Relaxed structures from a DFT study of C on Te's site in Bi2Te3 (R-3m)

They can include metastable forms and reference structures, such as a clean host or a free molecule. Learned potentials proposed many of the starting structures, and made any amorphous part.

A periodic cell (Bi20CTe29, charge +2, net moment 2 μB), relaxed in HSE06:
50
Lattice="-10.9873 3.8061 0 -2.1975 6.3435 -10.4599 -2.1975 -8.8809 -10.4599" pbc="T T T"
Bi -8.868 -0.059 -18.995
Bi -13.381 -0.104 -18.888
Te -13.339 2.539 -17.306
Te -11.11 -1.369 -17.241
Te -6.742 -1.293 -17.181
Te -11.125 1.111 -15.222
Te -8.891 5.015 -14.268
Te -13.207 -2.371 -14.238
Te -8.949 -2.441 -14.231
Te -6.68 1.324 -14.188
Te -13.237 5.008 -14.19
C -10.926 1.297 -13.167
Bi -11.136 -3.822 -12.619
Bi -6.663 3.861 -12.58
Bi -13.232 7.617 -12.596
Bi -6.959 -3.93 -12.407
Bi -12.815 0.134 -12.366
Bi -8.936 0.11 -12.427
Bi -11.008 3.609 -12.418
Bi -4.477 0.276 -12.311
Te -8.899 -5.09 -10.557
Te -4.529 -5.055 -10.516
Te -4.452 2.523 -10.495
Te -11.064 6.323 -10.483
Te -6.67 6.345 -10.495
Te -2.312 6.306 -10.514
Te -11.118 -1.291 -10.444
Te -6.677 -1.238 -10.401
Te -2.258 -1.168 -10.364
Te -8.831 2.522 -10.395
Bi -2.362 -6.345 -8.496
Bi -8.874 5.002 -8.459
Bi -4.425 -2.536 -8.413
Bi -8.779 -2.51 -8.326
Bi -6.662 1.2 -8.337
Bi -2.256 1.243 -8.309
Bi -11.072 1.267 -8.316
Bi -4.513 5.122 -8.335
Te -2.314 -3.884 -6.668
Te -6.625 -3.839 -6.741
Te -6.699 3.784 -6.668
Te -8.884 -0.06 -6.601
Te -4.467 -0.068 -6.625
Te -11.069 3.77 -6.629
Te -2.337 3.815 -6.631
Te -8.853 2.56 -3.852
Te -2.252 -1.212 -3.818
Te -4.51 2.594 -3.791
Bi -6.726 1.191 -2.103
Bi -2.258 1.341 -2.09

A periodic cell (Bi20CTe29, charge +1, net moment 1 μB), relaxed in HSE06:
50
Lattice="-10.9873 3.8061 0 -2.1975 6.3435 -10.4599 -2.1975 -8.8809 -10.4599" pbc="T T T"
Bi -8.773 0.036 -18.907
Bi -13.049 0.116 -18.802
Te -13.155 2.619 -17.216
Te -10.924 -1.301 -17.142
Te -6.614 -1.163 -17.071
Te -4.369 -4.481 -16.392
C -4.468 -3.668 -14.427
Te -11.054 1.325 -14.357
Te -13.113 -2.661 -14.334
Te -8.764 -2.487 -14.347
Te -13.17 5.173 -14.264
Te -6.59 1.382 -14.238
Bi -13.573 -0.072 -13.08
Bi -6.342 -3.895 -13.034
Bi -8.854 0.011 -12.597
Bi -11.01 3.832 -12.556
Bi -10.934 -3.768 -12.459
Bi -6.642 3.868 -12.526
Bi -13.114 7.662 -12.53
Bi -4.444 0.315 -12.386
Te -13.156 -5.08 -10.46
Te -4.406 -5.059 -10.529
Te -11.021 -1.206 -10.491
Te -6.588 -1.215 -10.511
Te -8.802 2.533 -10.492
Te -4.404 2.535 -10.545
Te -11.005 6.284 -10.457
Te -8.834 -5.119 -10.384
Te -2.199 -1.231 -10.391
Te -6.48 6.277 -10.371
Bi -2.187 -6.283 -8.536
Bi -8.81 -2.444 -8.462
Bi -2.172 0.986 -8.529
Bi -6.615 1.171 -8.482
Bi -4.477 -2.602 -8.425
Bi -10.969 1.214 -8.412
Bi -8.764 5.049 -8.407
Bi -4.356 5.212 -8.038
Te -2.24 -3.855 -6.715
Te -6.655 -3.834 -6.707
Te -4.435 -0.103 -6.716
Te -8.801 -0.021 -6.661
Te -11.002 3.723 -6.701
Te -6.605 3.76 -6.649
Te -6.6 -1.217 -3.811
Te -2.158 -1.238 -3.781
Te -4.43 2.361 -3.806
Te -8.703 2.603 -3.722
Bi -6.621 1.22 -1.999
Bi -2.167 1.187 -1.994

A periodic cell (Bi20CTe29), relaxed in HSE06:
50
Lattice="-10.9873 3.8061 0 -2.1975 6.3435 -10.4599 -2.1975 -8.8809 -10.4599" pbc="T T T"
Te -15.355 1.262 -20.914
Bi -8.789 0.023 -18.927
Bi -13.106 0.131 -18.735
Te -13.166 2.633 -17.184
Te -10.941 -1.301 -17.128
Te -6.617 -1.153 -17.061
Te -4.366 -4.418 -16.286
C -4.475 -3.296 -14.434
Te -13.111 -2.654 -14.319
Te -8.762 -2.49 -14.344
Te -11.065 1.33 -14.347
Te -6.599 1.362 -14.25
Te -13.164 5.166 -14.27
Te -8.788 5.13 -14.249
Bi -6.249 -3.837 -13.072
Bi -13.683 0.022 -13.127
Bi -8.876 0 -12.61
Bi -11.001 3.835 -12.55
Bi -10.938 -3.769 -12.468
Bi -4.441 0.222 -12.473
Bi -6.624 3.854 -12.519
Bi -13.105 7.655 -12.517
Te -4.399 2.456 -10.589
Te -4.409 -5.069 -10.498
Te -11.018 -1.213 -10.478
Te -6.602 -1.218 -10.497
Te -8.802 2.534 -10.488
Te -11.006 6.284 -10.452
Te -8.846 -5.127 -10.368
Te -2.207 -1.257 -10.411
Te -6.497 6.272 -10.395
Bi -2.202 -6.279 -8.535
Bi -8.829 -2.457 -8.476
Bi -2.171 0.972 -8.547
Bi -6.599 1.17 -8.496
Bi -4.492 -2.604 -8.438
Bi -10.962 1.214 -8.419
Bi -8.743 5.063 -8.404
Bi -4.266 5.202 -7.963
Te -2.243 -3.851 -6.724
Te -6.656 -3.847 -6.722
Te -4.432 -0.104 -6.722
Te -8.795 -0.024 -6.676
Te -11.005 3.722 -6.712
Te -6.588 3.772 -6.643
Te -2.154 -1.251 -3.775
Te -4.422 2.377 -3.804
Te -8.697 2.594 -3.709
Bi -6.576 1.233 -1.96
Bi -2.156 1.206 -2.024

A periodic cell (Bi20CTe29, charge -2), relaxed in HSE06:
50
Lattice="-10.9873 3.8061 0 -2.1975 6.3435 -10.4599 -2.1975 -8.8809 -10.4599" pbc="T T T"
Bi -13.152 0.007 -18.924
Bi -8.794 -0.023 -18.883
Te -6.61 -1.327 -17.186
Te -13.218 2.493 -17.176
Te -11.02 -1.307 -17.145
Te -13.204 -2.469 -14.27
Te -8.725 -2.425 -14.28
Te -6.608 1.238 -14.239
Te -11.053 1.361 -14.235
Te -13.164 5.038 -14.227
Te -8.735 5.11 -14.196
C -4.409 -2.505 -13.525
Bi -6.215 -3.549 -12.689
Bi -4.423 -0.428 -12.654
Bi -13.594 0.266 -12.664
Bi -10.958 -3.725 -12.55
Bi -8.872 0.025 -12.546
Bi -6.567 3.737 -12.509
Bi -10.981 3.83 -12.516
Bi -13.18 7.562 -12.511
Te -8.789 -5.081 -10.472
Te -6.584 6.327 -10.467
Te -10.952 6.35 -10.461
Te -4.418 -5.122 -10.422
Te -11.022 -1.259 -10.444
Te -6.661 -1.232 -10.388
Te -8.778 2.527 -10.43
Te -4.356 2.494 -10.445
Te -13.153 2.569 -10.383
Bi -8.844 -2.534 -8.461
Bi -4.367 5.002 -8.454
Bi -2.208 -6.385 -8.437
Bi -4.43 -2.558 -8.397
Bi -11.004 1.233 -8.411
Bi -6.589 1.242 -8.403
Bi -2.19 1.26 -8.401
Bi -8.77 5.055 -8.394
Te -2.229 -3.882 -6.687
Te -6.637 -3.845 -6.707
Te -8.8 -0.056 -6.686
Te -4.4 -0.047 -6.667
Te -10.993 3.752 -6.677
Te -6.583 3.783 -6.671
Te -2.205 3.795 -6.68
Te -2.167 -1.276 -3.767
Te -8.747 2.599 -3.761
Te -4.288 2.631 -3.838
Bi -2.174 1.294 -2.107
Bi -6.513 1.365 -2.054
Te -10.964 3.797 -0.045

A periodic cell (Bi20CTe29, charge -1, net moment 1 μB), relaxed in HSE06:
50
Lattice="-10.9873 3.8061 0 -2.1975 6.3435 -10.4599 -2.1975 -8.8809 -10.4599" pbc="T T T"
Bi -13.152 -0.005 -18.927
Bi -8.792 -0.023 -18.872
Te -11.009 -1.312 -17.151
Te -6.592 -1.336 -17.184
Te -13.216 2.487 -17.186
Te -13.209 -2.454 -14.263
Te -8.711 -2.456 -14.272
Te -11.043 1.341 -14.265
Te -6.578 1.232 -14.247
Te -13.175 5.036 -14.246
Te -8.752 5.106 -14.21
C -4.401 -2.516 -13.315
Bi -6.317 -3.619 -12.614
Bi -4.407 -0.292 -12.598
Bi -13.468 0.188 -12.624
Bi -10.959 -3.739 -12.537
Bi -8.854 0.015 -12.55
Bi -10.98 3.825 -12.524
Bi -6.572 3.758 -12.513
Bi -13.192 7.579 -12.518
Te -8.795 -5.091 -10.479
Te -8.784 2.528 -10.452
Te -4.364 2.499 -10.458
Te -10.966 6.341 -10.477
Te -6.591 6.327 -10.479
Te -4.407 -5.095 -10.434
Te -10.998 -1.257 -10.449
Te -6.637 -1.229 -10.418
Te -2.184 -1.248 -10.4
Bi -4.375 5.01 -8.451
Bi -2.198 -6.369 -8.448
Bi -4.413 -2.562 -8.391
Bi -8.826 -2.533 -8.432
Bi -10.994 1.223 -8.416
Bi -6.58 1.264 -8.408
Bi -2.195 1.267 -8.396
Bi -8.783 5.043 -8.405
Te -6.627 -3.852 -6.681
Te -2.221 -3.872 -6.683
Te -8.799 -0.051 -6.682
Te -4.412 -0.048 -6.671
Te -10.998 3.753 -6.68
Te -6.596 3.782 -6.674
Te -2.204 3.812 -6.676
Te -2.176 -1.242 -3.772
Te -8.764 2.599 -3.761
Te -4.31 2.639 -3.811
Bi -2.186 1.298 -2.082
Bi -6.54 1.353 -2.047
Te -10.966 3.793 -0.047

A periodic cell (Bi20CTe29, charge +2), relaxed in HSE06:
50
Lattice="-10.9873 3.8061 0 -2.1975 6.3435 -10.4599 -2.1975 -8.8809 -10.4599" pbc="T T T"
Bi -8.895 -0.107 -18.982
Bi -13.398 -0.126 -18.86
Te -13.426 2.506 -17.294
Te -11.119 -1.311 -17.152
Te -6.731 -1.31 -17.19
Te -8.806 2.431 -17.175
Te -11.093 1.685 -15.319
Te -13.19 -2.385 -14.274
Te -8.943 -2.483 -14.237
Te -6.667 1.312 -14.202
Te -13.267 5.019 -14.185
Te -8.885 4.997 -14.241
C -10.933 1.346 -13.267
Bi -11.131 -3.842 -12.622
Bi -6.652 3.853 -12.571
Bi -13.239 7.59 -12.595
Bi -12.755 0.105 -12.474
Bi -8.954 0.124 -12.462
Bi -6.968 -3.924 -12.415
Bi -4.484 0.25 -12.357
Bi -10.963 3.566 -12.389
Te -8.902 -5.099 -10.557
Te -4.543 -5.063 -10.493
Te -11.095 -1.295 -10.465
Te -4.468 2.475 -10.491
Te -11.067 6.308 -10.452
Te -6.659 6.326 -10.5
Te -2.308 6.302 -10.497
Te -6.747 -1.252 -10.39
Te -8.834 2.521 -10.396
Te -2.282 -1.212 -10.347
Bi -2.407 -6.351 -8.557
Bi -4.348 -2.51 -8.444
Bi -8.867 5.077 -8.373
Bi -8.791 -2.523 -8.311
Bi -6.657 1.188 -8.33
Bi -2.238 1.235 -8.328
Bi -11.049 1.26 -8.325
Bi -4.509 5.087 -8.328
Te -2.311 -3.889 -6.69
Te -8.889 -0.075 -6.587
Te -4.465 -0.07 -6.631
Te -11.068 3.768 -6.618
Te -6.691 3.774 -6.648
Te -2.346 3.794 -6.602
Te -2.25 -1.216 -3.798
Te -8.854 2.522 -3.839
Te -4.513 2.575 -3.769
Bi -6.719 1.168 -2.079
Bi -2.252 1.346 -2.063

A periodic cell (Bi20CTe29, charge +4), relaxed in DD-RSH-CAM:
50
Lattice="-10.9873 3.8061 0 -2.1975 6.3435 -10.4599 -2.1975 -8.8809 -10.4599" pbc="T T T"
Bi -8.898 -0.097 -18.956
Bi -13.391 -0.088 -18.857
Te -6.733 -1.291 -17.154
Te -13.324 2.509 -17.22
Te -11.11 -1.38 -17.147
Te -11.053 1.167 -15.313
Te -8.909 -2.469 -14.276
Te -13.218 -2.36 -14.256
Te -8.903 5.041 -14.289
Te -6.669 1.326 -14.213
Te -13.253 5.033 -14.239
C -10.977 1.305 -13.312
Bi -11.133 -3.847 -12.611
Bi -6.67 3.859 -12.589
Bi -13.239 7.629 -12.622
Bi -8.87 0.018 -12.461
Bi -11.019 3.694 -12.465
Bi -6.941 -3.934 -12.44
Bi -12.898 0.036 -12.32
Bi -4.465 0.267 -12.324
Te -8.893 -5.085 -10.563
Te -4.501 -5.049 -10.465
Te -11.088 -1.289 -10.464
Te -4.451 2.533 -10.5
Te -11.08 6.294 -10.511
Te -2.283 6.3 -10.486
Te -6.683 6.356 -10.466
Te -6.729 -1.224 -10.443
Te -2.255 -1.174 -10.375
Te -8.851 2.536 -10.424
Bi -2.393 -6.346 -8.502
Bi -4.34 -2.495 -8.405
Bi -8.889 4.94 -8.441
Bi -8.769 -2.5 -8.284
Bi -6.659 1.226 -8.342
Bi -11.063 1.269 -8.304
Bi -2.266 1.276 -8.278
Bi -4.522 5.115 -8.323
Te -6.619 -3.824 -6.674
Te -2.302 -3.885 -6.645
Te -4.487 -0.05 -6.6
Te -8.883 -0.046 -6.575
Te -11.087 3.759 -6.589
Te -6.707 3.776 -6.639
Te -2.342 3.819 -6.59
Te -2.262 -1.192 -3.868
Te -8.846 2.567 -3.884
Te -4.498 2.579 -3.806
Bi -6.729 1.216 -2.099
Bi -2.281 1.304 -2.102

A periodic cell (Bi20CTe29, charge +3, net moment 1 μB), relaxed in DD-RSH-CAM:
50
Lattice="-10.9873 3.8061 0 -2.1975 6.3435 -10.4599 -2.1975 -8.8809 -10.4599" pbc="T T T"
Bi -8.893 -0.098 -18.973
Bi -13.394 -0.105 -18.879
Te -11.123 -1.376 -17.193
Te -6.738 -1.298 -17.158
Te -13.348 2.509 -17.236
Te -11.008 1.229 -15.291
Te -8.925 -2.454 -14.264
Te -13.203 -2.345 -14.269
Te -8.899 5.022 -14.291
Te -6.664 1.314 -14.218
Te -13.259 5.015 -14.226
C -10.951 1.325 -13.26
Bi -11.128 -3.834 -12.62
Bi -6.666 3.849 -12.592
Bi -13.239 7.621 -12.618
Bi -6.945 -3.921 -12.425
Bi -12.851 0.069 -12.358
Bi -8.904 0.065 -12.441
Bi -11.017 3.649 -12.444
Bi -4.478 0.253 -12.328
Te -8.901 -5.089 -10.561
Te -4.509 -5.045 -10.49
Te -4.456 2.518 -10.501
Te -11.078 6.317 -10.486
Te -6.672 6.349 -10.493
Te -2.308 6.309 -10.509
Te -11.084 -1.294 -10.447
Te -6.73 -1.239 -10.419
Te -2.262 -1.18 -10.357
Te -8.845 2.521 -10.418
Bi -2.372 -6.357 -8.49
Bi -4.347 -2.512 -8.408
Bi -8.892 4.996 -8.442
Bi -8.793 -2.516 -8.282
Bi -6.665 1.214 -8.34
Bi -11.057 1.268 -8.303
Bi -2.264 1.265 -8.289
Bi -4.52 5.107 -8.325
Te -6.614 -3.853 -6.67
Te -2.301 -3.888 -6.637
Te -8.884 -0.056 -6.568
Te -4.48 -0.063 -6.603
Te -11.078 3.773 -6.596
Te -6.712 3.777 -6.642
Te -2.347 3.813 -6.59
Te -2.26 -1.193 -3.855
Te -8.852 2.563 -3.883
Te -4.511 2.596 -3.815
Bi -6.729 1.203 -2.109
Bi -2.273 1.333 -2.098

A periodic cell (Bi20CTe29, charge +2, net moment 2 μB), relaxed in DD-RSH-CAM:
50
Lattice="-10.9873 3.8061 0 -2.1975 6.3435 -10.4599 -2.1975 -8.8809 -10.4599" pbc="T T T"
Bi -8.872 -0.058 -18.984
Bi -13.382 -0.106 -18.878
Te -13.34 2.534 -17.276
Te -11.113 -1.377 -17.21
Te -6.741 -1.291 -17.157
Te -11.125 1.112 -15.234
Te -13.211 -2.366 -14.269
Te -8.94 -2.436 -14.264
Te -8.888 5.02 -14.298
Te -6.672 1.317 -14.215
Te -13.24 5.007 -14.221
C -10.929 1.3 -13.173
Bi -11.133 -3.817 -12.629
Bi -6.661 3.856 -12.59
Bi -13.23 7.615 -12.607
Bi -6.942 -3.922 -12.421
Bi -12.837 0.139 -12.384
Bi -8.934 0.107 -12.441
Bi -11.007 3.615 -12.432
Bi -4.472 0.256 -12.323
Te -8.903 -5.091 -10.56
Te -4.529 -5.056 -10.516
Te -4.45 2.525 -10.498
Te -11.064 6.32 -10.485
Te -6.669 6.343 -10.496
Te -2.313 6.307 -10.514
Te -11.115 -1.287 -10.447
Te -6.676 -1.237 -10.399
Te -2.253 -1.164 -10.363
Te -8.833 2.519 -10.4
Bi -2.36 -6.341 -8.487
Bi -8.876 4.998 -8.452
Bi -4.423 -2.537 -8.402
Bi -8.784 -2.508 -8.32
Bi -6.663 1.202 -8.327
Bi -2.261 1.249 -8.298
Bi -11.073 1.264 -8.307
Bi -4.515 5.118 -8.324
Te -6.626 -3.842 -6.712
Te -2.314 -3.885 -6.634
Te -8.887 -0.064 -6.572
Te -4.471 -0.074 -6.597
Te -11.071 3.769 -6.603
Te -6.706 3.781 -6.637
Te -2.343 3.814 -6.595
Te -8.849 2.566 -3.878
Te -2.248 -1.208 -3.846
Te -4.506 2.602 -3.821
Bi -6.722 1.193 -2.113
Bi -2.258 1.341 -2.101

A periodic cell (Bi20CTe29, charge +1, net moment 1 μB), relaxed in DD-RSH-CAM:
50
Lattice="-10.9873 3.8061 0 -2.1975 6.3435 -10.4599 -2.1975 -8.8809 -10.4599" pbc="T T T"
Bi -8.776 0.035 -18.894
Bi -13.055 0.105 -18.793
Te -13.157 2.612 -17.198
Te -10.922 -1.312 -17.111
Te -6.618 -1.174 -17.061
Te -4.363 -4.475 -16.374
C -4.465 -3.649 -14.423
Te -8.77 -2.479 -14.38
Te -11.047 1.331 -14.389
Te -13.107 -2.657 -14.347
Te -6.582 1.374 -14.26
Te -13.178 5.156 -14.282
Bi -13.561 -0.05 -13.078
Bi -6.353 -3.879 -13.031
Bi -8.852 0.011 -12.605
Bi -11.008 3.826 -12.564
Bi -10.926 -3.767 -12.469
Bi -6.635 3.863 -12.537
Bi -13.12 7.655 -12.542
Bi -4.441 0.293 -12.389
Te -4.407 -5.053 -10.529
Te -11.027 -1.2 -10.489
Te -6.592 -1.221 -10.507
Te -8.803 2.53 -10.491
Te -4.402 2.536 -10.541
Te -11 6.286 -10.46
Te -13.155 10.136 -10.458
Te -8.821 -5.114 -10.391
Te -2.204 -1.241 -10.397
Te -6.479 6.275 -10.369
Bi -2.192 -6.292 -8.52
Bi -8.812 -2.449 -8.452
Bi -2.176 0.998 -8.528
Bi -6.616 1.18 -8.47
Bi -4.476 -2.597 -8.411
Bi -10.978 1.221 -8.399
Bi -8.766 5.048 -8.395
Bi -4.354 5.199 -8.052
Te -2.244 -3.863 -6.688
Te -6.664 -3.838 -6.68
Te -4.434 -0.088 -6.693
Te -11.01 3.735 -6.674
Te -8.805 -0.026 -6.643
Te -6.602 3.746 -6.629
Te -6.595 -1.214 -3.835
Te -2.158 -1.233 -3.81
Te -4.426 2.369 -3.834
Te -8.703 2.607 -3.748
Bi -6.613 1.226 -2.015
Bi -2.168 1.197 -2.013

A periodic cell (Bi20CTe29), relaxed in DD-RSH-CAM:
50
Lattice="-10.9873 3.8061 0 -2.1975 6.3435 -10.4599 -2.1975 -8.8809 -10.4599" pbc="T T T"
Bi -8.793 0.024 -18.917
Bi -13.112 0.123 -18.723
Te -13.169 2.632 -17.164
Te -10.935 -1.309 -17.098
Te -6.626 -1.165 -17.055
Te -4.358 -4.42 -16.276
C -4.474 -3.286 -14.441
Te -8.764 -2.485 -14.377
Te -11.064 1.333 -14.378
Te -13.099 -2.651 -14.328
Te -6.59 1.35 -14.276
Te -13.172 5.151 -14.289
Bi -6.265 -3.831 -13.069
Bi -13.667 0.039 -13.121
Bi -8.871 0.002 -12.614
Bi -11.002 3.83 -12.558
Bi -10.927 -3.77 -12.473
Bi -4.436 0.192 -12.481
Bi -6.613 3.843 -12.53
Bi -13.113 7.647 -12.527
Te -4.395 2.459 -10.58
Te -4.41 -5.06 -10.502
Te -11.03 -1.203 -10.48
Te -6.607 -1.222 -10.495
Te -8.801 2.533 -10.487
Te -11.002 6.288 -10.451
Te -13.157 10.136 -10.454
Te -8.83 -5.122 -10.381
Te -2.215 -1.255 -10.415
Te -6.489 6.27 -10.392
Bi -2.207 -6.287 -8.52
Bi -8.83 -2.462 -8.469
Bi -2.178 0.996 -8.531
Bi -6.598 1.182 -8.483
Bi -4.489 -2.595 -8.43
Bi -10.973 1.226 -8.409
Bi -8.747 5.06 -8.391
Bi -4.268 5.185 -7.981
Te -2.249 -3.857 -6.701
Te -6.666 -3.845 -6.7
Te -4.433 -0.092 -6.696
Te -8.8 -0.031 -6.664
Te -11.011 3.736 -6.684
Te -6.587 3.76 -6.62
Te -6.587 -1.212 -3.808
Te -2.15 -1.246 -3.801
Te -4.422 2.38 -3.831
Te -8.695 2.595 -3.73
Bi -6.57 1.235 -1.971
Bi -2.156 1.213 -2.037

A periodic cell (Bi20CTe29, charge -2), relaxed in DD-RSH-CAM:
50
Lattice="-10.9873 3.8061 0 -2.1975 6.3435 -10.4599 -2.1975 -8.8809 -10.4599" pbc="T T T"
Bi -13.153 0.008 -18.914
Bi -8.794 -0.022 -18.872
Te -6.609 -1.333 -17.16
Te -11.021 -1.31 -17.116
Te -13.226 2.487 -17.145
Te -13.201 -2.462 -14.301
Te -8.716 -2.425 -14.309
Te -6.603 1.241 -14.268
Te -11.055 1.362 -14.261
Te -13.166 5.04 -14.257
Te -8.731 5.115 -14.225
C -4.405 -2.502 -13.562
Bi -6.215 -3.55 -12.7
Bi -4.422 -0.43 -12.665
Bi -13.59 0.265 -12.674
Bi -10.955 -3.724 -12.561
Bi -8.869 0.024 -12.555
Bi -6.564 3.737 -12.519
Bi -10.98 3.831 -12.524
Bi -13.178 7.562 -12.522
Te -8.783 -5.079 -10.474
Te -10.95 6.35 -10.461
Te -6.583 6.328 -10.467
Te -4.419 -5.12 -10.423
Te -11.028 -1.255 -10.446
Te -6.663 -1.234 -10.387
Te -8.779 2.526 -10.431
Te -4.356 2.486 -10.448
Te -13.155 2.569 -10.381
Bi -2.209 -6.383 -8.427
Bi -4.432 -2.558 -8.386
Bi -8.849 -2.534 -8.449
Bi -11.005 1.233 -8.398
Bi -6.591 1.242 -8.39
Bi -2.192 1.261 -8.389
Bi -4.371 5 -8.446
Bi -8.772 5.055 -8.383
Te -2.233 -3.885 -6.657
Te -6.643 -3.847 -6.677
Te -8.801 -0.061 -6.655
Te -2.205 3.797 -6.651
Te -4.402 -0.049 -6.637
Te -10.996 3.749 -6.648
Te -6.586 3.779 -6.639
Te -4.285 2.64 -3.869
Te -2.164 -1.272 -3.795
Te -8.745 2.604 -3.789
Bi -2.173 1.295 -2.118
Bi -6.511 1.364 -2.065
Te -10.965 3.797 -0.047

A periodic cell (Bi20CTe29, charge -1, net moment 1 μB), relaxed in DD-RSH-CAM:
50
Lattice="-10.9873 3.8061 0 -2.1975 6.3435 -10.4599 -2.1975 -8.8809 -10.4599" pbc="T T T"
Bi -13.153 -0.005 -18.916
Bi -8.791 -0.022 -18.861
Te -6.592 -1.343 -17.158
Te -13.22 2.482 -17.158
Te -11.009 -1.315 -17.122
Te -8.828 2.488 -17.11
Te -13.205 -2.451 -14.293
Te -8.707 -2.455 -14.302
Te -6.575 1.237 -14.276
Te -11.041 1.342 -14.292
Te -13.173 5.04 -14.275
Te -8.75 5.11 -14.239
C -4.399 -2.512 -13.343
Bi -6.318 -3.62 -12.627
Bi -4.406 -0.293 -12.613
Bi -8.85 0.014 -12.559
Bi -13.466 0.187 -12.64
Bi -10.958 -3.739 -12.547
Bi -10.979 3.825 -12.533
Bi -6.57 3.758 -12.524
Bi -13.19 7.578 -12.529
Te -8.79 -5.089 -10.479
Te -8.784 2.528 -10.452
Te -4.363 2.492 -10.461
Te -10.965 6.341 -10.477
Te -6.59 6.327 -10.478
Te -4.406 -5.094 -10.434
Te -11.003 -1.254 -10.448
Te -6.639 -1.23 -10.417
Te -2.185 -1.249 -10.398
Bi -2.2 -6.368 -8.437
Bi -4.416 -2.561 -8.38
Bi -8.828 -2.532 -8.421
Bi -10.995 1.223 -8.403
Bi -6.581 1.264 -8.397
Bi -2.196 1.269 -8.384
Bi -8.784 5.044 -8.394
Bi -4.379 5.009 -8.442
Te -2.225 -3.876 -6.654
Te -8.801 -0.055 -6.651
Te -4.413 -0.051 -6.641
Te -11.002 3.75 -6.65
Te -6.6 3.777 -6.643
Te -2.206 3.815 -6.647
Te -2.173 -1.238 -3.801
Te -8.762 2.604 -3.789
Te -4.309 2.645 -3.84
Bi -2.186 1.298 -2.092
Bi -6.539 1.351 -2.058
Te -10.966 3.794 -0.047

A periodic cell (Bi20CTe29, charge +2), relaxed in DD-RSH-CAM:
50
Lattice="-10.9873 3.8061 0 -2.1975 6.3435 -10.4599 -2.1975 -8.8809 -10.4599" pbc="T T T"
Bi -8.876 -0.079 -18.969
Bi -13.372 -0.126 -18.875
Te -11.104 -1.386 -17.205
Te -6.732 -1.308 -17.165
Te -13.33 2.51 -17.22
Te -8.846 2.473 -17.145
Te -11.027 1.274 -15.288
Te -8.931 -2.461 -14.256
Te -13.183 -2.344 -14.285
Te -8.889 5.011 -14.291
Te -6.661 1.294 -14.218
Te -13.263 5.013 -14.216
C -10.947 1.359 -13.228
Bi -11.12 -3.808 -12.609
Bi -6.665 3.837 -12.582
Bi -13.238 7.616 -12.603
Bi -12.868 0.163 -12.483
Bi -6.935 -3.924 -12.414
Bi -8.954 0.094 -12.445
Bi -11.017 3.633 -12.424
Bi -4.484 0.227 -12.342
Te -8.896 -5.097 -10.557
Te -4.484 -5.046 -10.503
Te -4.459 2.495 -10.501
Te -11.071 6.329 -10.468
Te -6.651 6.334 -10.511
Te -2.317 6.309 -10.507
Te -11.102 -1.276 -10.426
Te -6.742 -1.24 -10.408
Te -8.854 2.516 -10.415
Te -2.266 -1.185 -10.342
Bi -2.353 -6.359 -8.483
Bi -4.37 -2.535 -8.398
Bi -8.871 5.018 -8.441
Bi -8.86 -2.498 -8.337
Bi -6.673 1.205 -8.336
Bi -2.261 1.248 -8.296
Bi -11.068 1.257 -8.307
Bi -4.506 5.096 -8.327
Te -2.315 -3.895 -6.622
Te -8.893 -0.064 -6.57
Te -4.484 -0.077 -6.599
Te -11.068 3.781 -6.601
Te -6.704 3.776 -6.635
Te -2.335 3.806 -6.579
Te -8.853 2.566 -3.864
Te -2.255 -1.202 -3.839
Te -4.502 2.602 -3.824
Bi -6.718 1.191 -2.114
Bi -2.252 1.343 -2.1
